Relaxed structures from a DFT study of interstitial As in YOF (R-3m)

They can include metastable forms and reference structures, such as a clean host or a free molecule. Learned potentials proposed many of the starting structures, and made any amorphous part.

A periodic cell (AsF44O44Y44, charge -3), relaxed in r2SCAN:
133
Lattice="-1.8981 -1.0959 12.5995 -11.3886 2.1917 -6.2998 3.7962 -10.9587 -6.2998" pbc="T T T"
O -7.636 -8.804 -10.38
O -5.8 -7.731 -8.701
O -7.573 -4.391 -8.585
Y -7.627 -8.791 -8.086
Y -3.804 -8.682 -7.979
Y -5.6 -5.558 -8.017
F -1.909 -9.929 -7.125
O -3.983 -6.715 -7.043
F -7.606 -6.632 -7.002
F -9.427 -3.261 -6.93
F -3.89 -9.269 -5.785
F 0.1 -9.339 -5.841
F -5.951 -5.313 -5.65
F -7.635 -8.792 -5.634
F -9.499 -5.487 -5.641
F -7.583 -2.146 -5.588
F -9.475 1.104 -5.612
Y -4.114 -6.288 -4.746
Y -1.893 -10.088 -4.636
Y 1.88 -9.88 -4.606
Y -5.663 -9.848 -4.582
As -1.85 -7.464 -4.575
Y -7.659 -6.572 -4.581
Y 0.369 -6.257 -4.558
Y -9.513 -3.28 -4.554
Y -5.745 -3.202 -4.53
Y -7.607 0.041 -4.538
O 1.995 -7.677 -4.058
O -5.761 -7.65 -4.087
O -7.653 -4.362 -3.975
O -9.514 -1.094 -4.029
O -5.718 -1.037 -3.989
O -3.926 -4.245 -3.849
O -1.89 -9.858 -2.335
O 1.881 -9.854 -2.333
O -5.652 -9.821 -2.303
O -7.588 -6.567 -2.316
O -3.857 -6.538 -2.252
O 0.125 -6.502 -2.251
O -9.528 -3.282 -2.283
O -1.89 -3.308 -2.263
O -5.792 -3.24 -2.252
O -11.435 -0.018 -2.347
O -7.649 -0.027 -2.305
O -3.75 -0.044 -2.322
Y -9.476 -7.686 -1.776
Y 1.934 -7.68 -1.752
Y -5.67 -7.642 -1.761
Y -1.889 -7.614 -1.823
Y -1.875 -1.13 -1.783
Y -7.633 -4.371 -1.725
Y -3.818 -4.368 -1.701
Y 0.033 -4.34 -1.673
Y -9.523 -1.08 -1.745
Y -5.725 -1.071 -1.748
F -9.652 1.064 -0.752
F -7.592 -8.775 -0.72
F -3.754 -8.758 -0.695
F -0.006 -8.76 -0.724
F -9.486 -5.524 -0.707
F -1.887 -5.495 -0.687
F -5.742 -5.448 -0.673
F -7.658 -2.189 -0.656
F -3.808 -2.206 -0.703
F 0.031 -2.168 -0.679
F -5.694 -7.683 0.632
F -5.703 -1.18 0.633
F -1.923 -1.131 0.639
F 0.022 -10.964 0.675
F -9.44 -7.674 0.676
F -1.886 -7.678 0.694
F -7.611 -4.392 0.691
F -3.8 -4.417 0.7
F -0.009 -4.389 0.695
F -9.487 -1.081 0.686
Y -7.598 -8.785 1.712
Y -0.008 -8.783 1.699
Y -5.661 -5.5 1.745
Y -3.784 -2.236 1.726
Y -0.033 -2.213 1.718
Y -3.772 -8.762 1.755
Y -9.396 -5.491 1.758
Y -1.937 -5.537 1.765
Y -7.591 -2.227 1.764
Y -11.315 -2.099 1.776
O -1.877 -9.887 2.264
O 1.901 -9.886 2.256
O -5.67 -9.832 2.286
O -7.543 -6.597 2.285
O -3.825 -6.612 2.293
O 0 -6.584 2.272
O -9.449 -3.283 2.349
O -5.702 -3.297 2.279
O -1.908 -3.336 2.271
O -7.607 -0.098 2.346
O -3.775 -0.091 2.314
O -11.331 0.036 2.314
O 0.057 -8.792 3.913
O -3.796 -2.174 3.934
O -3.707 -8.763 4.026
O -1.927 -5.534 3.991
O -5.666 -5.445 3.966
O -7.565 -2.193 4.053
O -11.292 -2.141 4.079
Y -0.03 -6.596 4.548
Y -3.802 -0.006 4.53
Y -1.859 -9.895 4.568
Y -9.441 -3.298 4.602
Y -5.676 -3.299 4.58
Y -1.913 -3.331 4.555
Y -11.339 0.028 4.57
Y -7.561 0.017 4.573
Y -3.931 -6.651 4.777
F 0.174 -11.007 5.519
F -7.577 -4.356 5.604
F -0.009 -4.347 5.576
F -5.657 -1.077 5.606
F -1.926 -1.107 5.574
F -9.443 -1.043 5.645
F -1.48 -7.965 5.75
F -3.769 -3.952 5.657
F -2.597 -5.94 6.531
F -5.05 -5.735 6.545
F 0.234 -6.414 6.951
F -5.79 -3.217 7.027
F -1.771 -3.241 7.007
F -7.565 0.005 6.99
Y -3.787 -4.458 7.969
Y -5.673 -1.111 8.026
Y -1.881 -1.129 8.005
O -3.773 -2.24 8.542
O -1.77 -5.29 8.755
O -1.855 -1.131 10.249

A periodic cell (AsF44O44Y44, charge -1), relaxed in r2SCAN:
133
Lattice="-1.8981 -1.0959 12.5995 -11.3886 2.1917 -6.2998 3.7962 -10.9587 -6.2998" pbc="T T T"
O -7.598 -8.776 -10.313
O -5.668 -7.7 -8.655
O -7.594 -4.436 -8.579
Y -7.551 -8.764 -8.017
Y -3.805 -8.788 -8.045
Y -5.686 -5.507 -8.048
F -1.916 -9.884 -6.964
F -3.837 -6.589 -6.968
F -9.571 -3.154 -7.014
F -7.295 -6.739 -6.912
F -8.875 -5.066 -5.888
F -3.755 -8.771 -5.599
F -0.007 -8.777 -5.598
F -1.928 -5.479 -5.602
F -5.573 -5.334 -5.609
F -7.588 -2.174 -5.62
F -9.493 1.076 -5.597
Y 1.905 -9.88 -4.567
Y -3.758 -6.592 -4.561
Y 0.011 -6.591 -4.556
Y -7.6 -0.023 -4.559
Y -1.9 -9.869 -4.548
Y -7.328 -6.25 -4.516
Y -9.479 -3.324 -4.542
Y -5.626 -3.198 -4.534
O -5.653 -7.687 -4.064
O -1.883 -7.678 -4
O 1.903 -7.706 -4.008
O -3.78 -4.391 -3.961
O -9.51 -1.105 -3.995
O -5.683 -1.063 -4
O -7.473 -4.163 -3.881
O -9.53 -6.257 -3.719
O -5.683 -9.869 -2.298
O -1.896 -9.859 -2.278
O -3.786 -6.581 -2.289
O 0.01 -6.568 -2.315
O -9.505 -3.297 -2.272
O -1.889 -3.271 -2.28
O -11.42 0.006 -2.261
O -7.57 -0.035 -2.316
O -3.784 -0.011 -2.275
O 1.91 -9.888 -2.246
O -7.44 -6.535 -2.227
O -5.621 -3.243 -2.227
Y -9.478 -7.593 -1.853
Y -5.665 -7.697 -1.733
Y -1.892 -7.665 -1.733
Y 1.887 -7.681 -1.706
Y -7.569 -4.351 -1.684
Y -3.778 -4.378 -1.706
Y 0.003 -4.383 -1.725
Y -9.498 -1.107 -1.733
Y -5.678 -1.085 -1.714
Y -1.897 -1.079 -1.714
F -7.598 -8.784 -0.713
F -3.801 -8.785 -0.681
F -9.49 -5.499 -0.714
F -1.893 -5.482 -0.682
F -7.59 -2.188 -0.677
F 0.012 -2.19 -0.67
F -9.335 1.062 -0.744
F -0.002 -8.517 -0.628
F -5.63 -5.448 -0.635
F -3.759 -2.174 -0.648
F -11.357 1.447 0.428
F -0.644 -10.698 0.451
F -9.484 -7.679 0.643
F -5.719 -7.675 0.675
F -2.036 -7.63 0.692
F -7.604 -4.402 0.687
F -3.782 -4.357 0.708
F -0.048 -4.348 0.707
F -9.484 -1.133 0.682
F -5.693 -1.103 0.697
F -1.891 -1.098 0.696
As 1.967 -9.916 1.405
Y -7.61 -8.787 1.702
Y -9.489 -5.537 1.729
Y -5.703 -5.478 1.733
Y -1.946 -5.423 1.749
Y -11.34 -2.303 1.75
Y -7.608 -2.211 1.737
Y -3.812 -2.177 1.742
Y -0.015 -2.206 1.749
Y -9.486 1.064 1.723
Y -3.877 -8.76 1.756
Y -0.311 -8.66 1.775
O -5.713 -9.889 2.274
O -7.59 -6.594 2.278
O -3.834 -6.56 2.308
O -0.083 -6.492 2.267
O -9.486 -3.365 2.289
O -5.714 -3.297 2.279
O -1.918 -3.264 2.315
O -7.581 -0.017 2.289
O -3.793 0.01 2.295
O -2.071 -9.856 2.398
O -11.284 -0.173 2.398
O -3.86 -8.74 4.048
O -5.715 -5.489 4.007
O -1.926 -5.468 4.025
O -11.384 -2.232 4.013
O -7.653 -2.212 3.967
O -3.836 -2.196 3.981
O -0.157 -8.781 4.081
Y -5.731 -3.298 4.548
Y -1.959 -9.872 4.625
Y -3.819 -6.57 4.575
Y -0.008 -6.584 4.554
Y -9.511 -3.332 4.586
Y -1.933 -3.285 4.572
Y -11.356 -0.033 4.613
Y -7.597 -0.02 4.568
Y -3.817 -0.013 4.597
F -5.825 -1.231 5.536
F 0.016 -10.973 5.615
F -7.6 -4.352 5.601
F -3.833 -4.376 5.616
F 0.017 -4.412 5.605
F -9.493 -1.106 5.616
F -1.96 -7.642 5.655
F -2.213 -1.201 5.77
F 0.004 -6.627 6.976
F -1.858 -3.475 6.966
F -5.685 -3.303 7.001
F -7.611 -0.004 6.973
Y -3.823 -4.436 8.049
Y -5.712 -1.065 8.038
Y -1.794 -1.529 8.104
O -1.902 -5.507 8.601
O -3.823 -2.233 8.569
O -1.876 -1.136 10.295

A periodic cell (AsF44O44Y44, charge +1), relaxed in r2SCAN:
133
Lattice="-1.8981 -1.0959 12.5995 -11.3886 2.1917 -6.2998 3.7962 -10.9587 -6.2998" pbc="T T T"
O -7.587 -8.766 -10.305
O -5.679 -7.684 -8.575
O -7.608 -4.391 -8.586
Y -7.578 -8.767 -8.041
Y -3.789 -8.802 -8.027
Y -5.705 -5.5 -8.021
F -1.887 -9.903 -6.995
F -7.577 -6.559 -6.969
F -3.791 -6.585 -6.957
F -9.528 -3.279 -7.011
F -9.536 -5.492 -5.65
F -3.784 -8.763 -5.602
F -0.005 -8.766 -5.615
F -7.539 -8.745 -5.632
F -5.666 -5.467 -5.559
F -1.939 -5.422 -5.588
F -7.656 -2.205 -5.63
F -9.503 1.075 -5.627
Y -5.665 -9.875 -4.567
Y -1.895 -9.869 -4.568
Y -7.603 -6.593 -4.57
Y 0 -6.581 -4.572
Y -9.572 -3.295 -4.584
Y -5.926 -3.332 -4.633
Y -7.59 -0.014 -4.558
Y 1.904 -9.851 -4.542
Y -3.801 -6.602 -4.535
O -7.709 -4.422 -4.055
O -5.686 -7.682 -3.996
O -1.911 -7.656 -4.009
O 1.879 -7.665 -4.006
O -5.704 -1.17 -4.026
O -9.499 -1.105 -4.016
O -3.839 -4.323 -3.903
As -3.545 -2.636 -3.145
O -1.924 -3.207 -2.401
O -5.678 -9.881 -2.286
O -1.894 -9.852 -2.304
O 1.912 -9.849 -2.283
O -7.594 -6.588 -2.293
O -3.83 -6.605 -2.257
O -0.02 -6.554 -2.302
O -5.917 -3.412 -2.267
O -9.546 -3.295 -2.308
O -11.377 0.002 -2.309
O -7.568 -0.045 -2.29
O -3.741 -0.038 -2.271
Y 0.013 -4.39 -1.765
Y -5.721 -7.725 -1.717
Y -1.901 -7.685 -1.732
Y 1.887 -7.667 -1.729
Y -9.481 -7.627 -1.723
Y -7.716 -4.418 -1.714
Y -5.7 -1.183 -1.708
Y -9.491 -1.109 -1.742
Y -1.742 -0.92 -1.675
Y -3.99 -4.549 -1.453
F -7.565 -8.762 -0.654
F -3.797 -8.797 -0.672
F -0.025 -8.747 -0.71
F -9.542 -5.498 -0.669
F -1.936 -5.421 -0.715
F -7.638 -2.207 -0.658
F -0.026 -2.207 -0.734
F -9.472 1.072 -0.688
F -5.781 -5.564 -0.599
F -3.816 -2.288 -0.459
F 0.017 -10.919 0.648
F -9.482 -7.668 0.7
F -5.685 -7.707 0.725
F -1.92 -7.66 0.672
F -7.624 -4.411 0.702
F -0.025 -4.386 0.66
F -9.491 -1.099 0.692
F -5.722 -1.09 0.699
F -1.863 -1.054 0.675
F -3.833 -4.49 0.79
Y -7.587 -8.783 1.746
Y -3.801 -8.808 1.739
Y -0.018 -8.782 1.727
Y -11.334 -2.188 1.725
Y -7.59 -2.199 1.729
Y 0.008 -2.188 1.729
Y -9.5 -5.491 1.751
Y -5.725 -5.52 1.795
Y -1.911 -5.503 1.751
Y -3.804 -2.174 1.774
O -5.7 -9.899 2.301
O -1.899 -9.908 2.285
O 1.901 -9.831 2.29
O -7.609 -6.596 2.321
O -3.807 -6.621 2.322
O -0.034 -6.595 2.282
O -9.486 -3.297 2.295
O -5.699 -3.303 2.273
O -1.898 -3.284 2.267
O -11.356 0.001 2.297
O -7.584 -0.008 2.299
O -3.787 0.005 2.296
O -3.799 -8.799 4.017
O -0.023 -8.771 4.001
O -5.707 -5.49 4.039
O -1.898 -5.486 3.99
O -11.389 -2.196 4.004
O -7.594 -2.201 4.006
O -3.788 -2.183 4.031
Y -5.704 -3.28 4.529
Y -1.869 -3.274 4.511
Y -1.911 -9.882 4.558
Y -3.803 -6.61 4.553
Y -0.035 -6.583 4.566
Y -9.495 -3.293 4.552
Y -11.344 -0.008 4.57
Y -7.573 -0.01 4.572
Y -3.789 0.013 4.572
F -3.719 -4.399 5.521
F 0.024 -10.914 5.623
F -1.933 -7.665 5.628
F -7.651 -4.406 5.621
F 0.007 -4.393 5.6
F -9.484 -1.112 5.617
F -5.686 -1.06 5.599
F -1.867 -1.074 5.599
F -5.645 -3.304 6.769
F -1.795 -3.247 6.907
F -0.007 -6.577 6.985
F -7.586 -0.045 7.003
Y -3.568 -4.303 7.759
Y -5.63 -1.145 8.005
Y -1.8 -1.022 8.004
O -1.868 -5.461 8.561
O -3.588 -2.054 8.556
O -1.804 -1.026 10.343

A periodic cell (AsF44O44Y44, charge +3), relaxed in r2SCAN:
133
Lattice="-1.8981 -1.0959 12.5995 -11.3886 2.1917 -6.2998 3.7962 -10.9587 -6.2998" pbc="T T T"
O -7.598 -8.787 -10.31
O -7.708 -4.694 -8.658
O -5.647 -7.707 -8.619
Y -7.51 -8.768 -8.002
Y -3.767 -8.785 -8.024
Y -5.652 -5.552 -8.022
F -1.871 -9.86 -6.965
F -3.801 -6.591 -6.99
F -9.456 -3.172 -6.954
F -7.418 -6.677 -6.884
F -7.608 -8.828 -5.594
F -3.812 -8.79 -5.626
F 0.041 -8.74 -5.596
F -1.927 -5.468 -5.628
F -5.66 -5.437 -5.601
F -7.562 -2.191 -5.58
F -9.479 1.085 -5.611
F -9.457 -5.496 -5.488
Y 1.917 -9.936 -4.672
Y -5.694 -9.865 -4.559
Y -1.91 -9.896 -4.602
Y -7.577 -6.59 -4.566
Y -3.854 -6.553 -4.612
Y -0.11 -6.513 -4.596
Y -5.672 -3.288 -4.561
Y -7.565 0.018 -4.554
Y -9.325 -3.198 -4.399
O -1.956 -7.693 -4.079
O -5.705 -7.678 -4.012
O 1.824 -7.624 -3.952
O -7.54 -4.385 -3.96
O -3.785 -4.369 -4.016
O -9.461 -1.07 -3.961
O -5.684 -1.097 -3.998
O 2.113 -9.603 -2.361
O -1.942 -3.22 -2.352
O -5.697 -9.862 -2.28
O -1.931 -9.899 -2.339
O -7.59 -6.583 -2.27
O -3.855 -6.553 -2.316
O -0.277 -6.416 -2.303
O -5.671 -3.286 -2.284
O -11.364 0 -2.268
O -7.57 0.003 -2.274
O -3.805 0.023 -2.292
As 2.136 -7.807 -2.193
O -9.482 -3.293 -2.242
Y -2.125 -7.759 -1.893
Y -0.061 -4.139 -1.901
Y -1.929 -1.055 -1.761
Y -9.457 -7.697 -1.713
Y -5.732 -7.673 -1.725
Y -7.541 -4.402 -1.702
Y -3.8 -4.358 -1.742
Y -9.47 -1.068 -1.683
Y -5.684 -1.102 -1.729
F -7.619 -8.767 -0.664
F -3.806 -8.772 -0.689
F -9.475 -5.49 -0.689
F -5.684 -5.475 -0.671
F -7.563 -2.195 -0.667
F -3.784 -2.187 -0.678
F -0.013 -2.193 -0.679
F -9.483 1.087 -0.674
F -0.098 -8.841 -0.642
F -1.82 -5.401 -0.606
Y 0.282 -6.725 -0.25
F -1.809 -7.592 0.552
F 0.083 -4.477 0.644
F 0.014 -10.973 0.704
F -9.54 -7.651 0.718
F -5.695 -7.677 0.686
F -7.591 -4.39 0.685
F -3.795 -4.378 0.703
F -9.481 -1.139 0.702
F -5.655 -1.088 0.716
F -1.896 -1.09 0.673
Y -9.424 -5.47 1.624
Y -7.572 -8.785 1.735
Y -3.811 -8.774 1.734
Y -5.69 -5.49 1.737
Y -11.355 -2.181 1.692
Y -7.577 -2.2 1.741
Y -3.792 -2.191 1.736
Y -1.978 -5.418 1.796
Y 0.029 -2.186 1.752
Y 0.01 -8.949 1.893
O 0.025 -6.605 2.128
O -5.67 -9.864 2.286
O -1.921 -9.863 2.302
O 1.92 -9.903 2.338
O -7.588 -6.57 2.285
O -3.785 -6.587 2.287
O -9.475 -3.37 2.334
O -5.691 -3.295 2.289
O -1.879 -3.265 2.29
O -11.376 -0.019 2.291
O -7.6 -0.023 2.282
O -3.725 0.025 2.339
O -3.796 -8.765 4.014
O -5.685 -5.5 4.012
O -1.871 -5.477 4.006
O -11.375 -2.169 3.962
O -7.606 -2.206 4.015
O -3.807 -2.186 4.007
O -0.002 -8.768 4.056
Y -5.7 -3.308 4.546
Y -1.934 -9.862 4.598
Y -3.797 -6.58 4.567
Y -0.003 -6.572 4.578
Y -9.501 -3.261 4.573
Y -1.881 -3.256 4.571
Y -11.376 0.012 4.563
Y -7.618 -0.035 4.559
Y -3.843 -0.022 4.574
F -7.708 -4.452 5.503
F -1.907 -0.957 5.492
F 0.006 -10.96 5.609
F -1.914 -7.652 5.625
F -3.785 -4.377 5.591
F 0.003 -4.403 5.619
F -9.503 -1.142 5.603
F -5.673 -1.077 5.596
F -5.752 -3.3 6.925
F -1.888 -3.205 6.924
F 0.004 -6.625 6.977
F -7.592 -0.007 6.967
Y -3.848 -4.334 7.958
Y -5.718 -1.101 8.025
Y -1.876 -1.121 8.035
O -1.912 -5.404 8.503
O -3.821 -2.176 8.557
O -1.896 -1.118 10.307

A periodic cell (AsF44O44Y44, charge +5), relaxed in r2SCAN:
133
Lattice="-1.8981 -1.0959 12.5995 -11.3886 2.1917 -6.2998 3.7962 -10.9587 -6.2998" pbc="T T T"
O -7.693 -8.747 -10.228
O -5.662 -7.713 -8.62
O -7.955 -4.646 -8.548
Y -7.501 -8.762 -7.95
Y -3.775 -8.803 -8.016
Y -5.664 -5.572 -7.97
F -1.894 -9.895 -6.984
F -3.825 -6.607 -6.975
F -7.383 -6.686 -6.888
F -9.63 -3.022 -6.806
F -9.491 -5.492 -5.655
F -7.623 -8.842 -5.595
F -3.735 -8.767 -5.573
F -0.008 -8.78 -5.626
F -1.913 -5.498 -5.633
F -5.63 -5.442 -5.576
F -7.547 -2.205 -5.584
F -9.52 1.127 -5.542
Y 1.902 -10.014 -4.779
Y -0.085 -6.532 -4.739
Y -5.681 -9.876 -4.556
Y -1.9 -9.91 -4.603
Y -7.558 -6.605 -4.582
Y -3.835 -6.57 -4.577
Y -5.651 -3.294 -4.566
Y -7.588 0.015 -4.549
Y -9.26 -3.224 -4.388
O 1.968 -7.732 -4.261
O -5.702 -7.69 -4.023
O -1.84 -7.64 -3.979
O -7.524 -4.412 -3.974
O -3.749 -4.385 -4.01
O -9.526 -1.109 -4.006
O -5.698 -1.107 -3.997
As 2.048 -7.77 -2.543
O -1.953 -9.955 -2.348
O -5.677 -9.867 -2.286
O 0.598 -6.906 -2.271
O -7.582 -6.582 -2.275
O -3.878 -6.593 -2.301
O -5.65 -3.304 -2.308
O -1.911 -3.202 -2.316
O -7.604 -0.022 -2.288
O -3.812 0.029 -2.314
O 1.935 -9.43 -2.226
O -9.455 -3.304 -2.234
O -11.349 0.019 -2.233
Y 0.016 -4.03 -1.857
Y -2.196 -7.864 -1.84
Y -3.795 -4.367 -1.765
Y -1.947 -1.053 -1.787
Y -9.438 -7.704 -1.721
Y -5.746 -7.678 -1.724
Y -7.505 -4.407 -1.712
Y -9.475 -1.084 -1.68
Y -5.689 -1.11 -1.736
F -1.451 -5.735 -1.443
F -7.586 -8.793 -0.691
F -9.464 -5.493 -0.712
F -7.531 -2.202 -0.664
F -3.812 -2.186 -0.68
F 0.062 -2.156 -0.658
F -3.83 -8.807 -0.644
F -5.655 -5.467 -0.647
F -9.463 1.103 -0.646
F -0.312 -8.762 -0.523
Y 0.135 -6.644 -0.088
F -1.983 -7.26 0.498
F -0.399 -4.496 0.491
F -3.609 -4.442 0.603
F -1.883 -1.147 0.637
F 0.03 -10.976 0.696
F -9.445 -7.717 0.65
F -5.745 -7.663 0.724
F -7.56 -4.394 0.664
F -9.471 -1.172 0.699
F -5.643 -1.084 0.747
Y -9.366 -5.437 1.527
Y -11.336 -2.189 1.688
Y -7.562 -2.204 1.736
Y -3.794 -2.194 1.747
Y -7.595 -8.783 1.753
Y -3.854 -8.771 1.76
Y -5.713 -5.509 1.763
Y -0.005 -2.164 1.803
Y 0.047 -8.993 1.901
Y -2.033 -5.39 1.946
O 0.041 -6.585 2.132
O -5.683 -9.866 2.304
O 1.943 -9.904 2.326
O -1.927 -9.83 2.264
O -9.462 -3.404 2.342
O -5.656 -3.331 2.271
O -11.367 -0.021 2.283
O -7.598 -0.041 2.278
O -3.835 -6.579 2.351
O -7.663 -6.532 2.361
O -1.902 -3.234 2.386
O -3.692 0.017 2.356
O -11.332 -2.139 3.937
O -3.808 -8.773 4.033
O -5.713 -5.51 4.048
O -7.613 -2.23 4.019
O -3.842 -2.181 4.04
O 0.005 -8.771 4.051
O -1.881 -5.485 4.085
Y -1.949 -9.87 4.565
Y -3.839 -6.591 4.603
Y 0.023 -6.571 4.579
Y -5.707 -3.326 4.559
Y -9.512 -3.237 4.595
Y -1.894 -3.229 4.628
Y -7.642 -0.072 4.566
Y -11.361 0.048 4.561
Y -3.894 -0.045 4.607
F -7.783 -4.502 5.469
F -1.915 -0.934 5.47
F -0.005 -10.971 5.585
F -1.9 -7.68 5.615
F -3.792 -4.379 5.623
F 0.007 -4.396 5.615
F -9.534 -1.135 5.623
F -5.704 -1.086 5.623
F 0.012 -6.598 6.949
F -5.772 -3.331 6.92
F -1.877 -3.257 6.979
F -7.624 -0.018 6.983
Y -3.831 -4.353 7.984
Y -5.743 -1.109 8.014
Y -1.873 -1.137 8.039
O -3.834 -2.19 8.539
O -1.905 -5.525 8.579
O -1.903 -1.121 10.291

A periodic cell (AsF44O44Y44, charge -2, atomic moments summing to 0.6 μB), relaxed in r2SCAN:
133
Lattice="-1.8981 -1.0959 12.5995 -11.3886 2.1917 -6.2998 3.7962 -10.9587 -6.2998" pbc="T T T"
O -7.635 -8.798 -10.373
O -5.795 -7.72 -8.695
O -7.565 -4.389 -8.588
Y -7.623 -8.783 -8.08
Y -3.816 -8.687 -7.977
Y -5.607 -5.547 -8.04
F -1.882 -9.92 -7.062
O -3.971 -6.711 -7.037
F -7.633 -6.634 -7.008
F -9.441 -3.277 -6.947
F -3.875 -9.217 -5.749
F 0.055 -9.094 -5.724
F -6.007 -5.299 -5.687
F -7.645 -8.786 -5.629
F -9.509 -5.477 -5.628
F -7.598 -2.141 -5.596
F -9.477 1.105 -5.615
Y -4.189 -6.26 -4.828
Y -1.908 -10.112 -4.612
Y 1.885 -9.881 -4.609
Y -5.673 -9.847 -4.584
Y -7.685 -6.566 -4.575
Y 0.395 -6.264 -4.558
As -1.909 -7.435 -4.502
Y -9.519 -3.272 -4.547
Y -5.756 -3.181 -4.534
Y -7.609 0.044 -4.534
O -5.777 -7.635 -4.092
O 2.012 -7.672 -4.047
O -7.656 -4.352 -3.978
O -9.508 -1.087 -4.019
O -5.718 -1.031 -3.985
O -3.946 -4.258 -3.866
O 1.873 -9.852 -2.339
O -5.645 -9.818 -2.308
O -1.885 -9.842 -2.334
O -7.587 -6.576 -2.31
O -3.752 -6.592 -2.343
O 0.092 -6.529 -2.263
O -9.533 -3.282 -2.281
O -1.887 -3.326 -2.283
O -11.423 -0.006 -2.34
O -7.634 -0.018 -2.289
O -3.76 -0.04 -2.31
O -5.778 -3.242 -2.246
Y -9.477 -7.692 -1.752
Y -5.65 -7.646 -1.782
Y -1.886 -1.14 -1.778
Y -1.851 -7.659 -1.672
Y 1.946 -7.68 -1.748
Y -7.627 -4.373 -1.736
Y -3.802 -4.379 -1.722
Y 0.037 -4.343 -1.671
Y -9.517 -1.079 -1.741
Y -5.724 -1.076 -1.742
F -7.574 -8.775 -0.729
F -3.741 -8.754 -0.68
F 0.009 -8.774 -0.696
F -9.481 -5.518 -0.698
F -5.679 -5.485 -0.724
F -1.884 -5.505 -0.67
F -7.66 -2.198 -0.652
F -3.798 -2.221 -0.705
F 0.022 -2.18 -0.679
F -9.63 1.082 -0.742
F -5.683 -7.687 0.626
F -5.703 -1.181 0.638
F -1.921 -1.138 0.647
F 0.019 -10.966 0.685
F -9.439 -7.681 0.663
F -1.877 -7.684 0.687
F -7.575 -4.41 0.672
F -3.79 -4.418 0.694
F -0.006 -4.393 0.702
F -9.486 -1.071 0.693
Y -7.598 -8.788 1.71
Y -0.003 -8.789 1.731
Y -5.654 -5.502 1.726
Y -3.779 -2.242 1.723
Y -0.019 -2.204 1.723
Y -3.787 -8.77 1.775
Y -9.379 -5.496 1.751
Y -1.931 -5.522 1.779
Y -7.59 -2.238 1.759
Y -11.314 -2.095 1.777
O -1.881 -9.875 2.281
O 1.888 -9.886 2.275
O -5.678 -9.832 2.3
O -7.535 -6.603 2.27
O -3.812 -6.613 2.296
O -0.008 -6.59 2.288
O -9.447 -3.293 2.334
O -5.695 -3.298 2.272
O -1.898 -3.329 2.277
O -7.599 -0.102 2.349
O -3.782 -0.078 2.284
O -11.342 0.039 2.32
O -5.676 -5.442 3.941
O -3.796 -2.165 3.934
O -3.716 -8.767 4.044
O 0.048 -8.794 3.953
O -1.923 -5.524 4.007
O -7.568 -2.193 4.047
O -11.295 -2.139 4.078
Y -3.79 -0.016 4.53
Y -1.864 -9.898 4.578
Y -0.029 -6.593 4.56
Y -9.446 -3.295 4.598
Y -5.68 -3.294 4.579
Y -1.902 -3.316 4.558
Y -11.345 0.029 4.572
Y -7.57 0.006 4.583
Y -3.929 -6.621 4.745
F 0.111 -11.004 5.566
F -7.582 -4.349 5.606
F -0.009 -4.342 5.592
F -3.761 -3.983 5.62
F -5.66 -1.051 5.6
F -1.927 -1.107 5.581
F -9.442 -1.033 5.64
F -1.577 -7.922 5.733
F -5.098 -5.701 6.511
F -2.666 -5.971 6.572
F 0.223 -6.425 6.947
F -1.796 -3.252 7.022
F -5.785 -3.197 7.012
F -7.568 0.012 6.999
Y -3.797 -4.453 7.956
Y -5.677 -1.103 8.031
Y -1.889 -1.126 8.019
O -3.784 -2.241 8.55
O -1.758 -5.319 8.754
O -1.879 -1.13 10.273
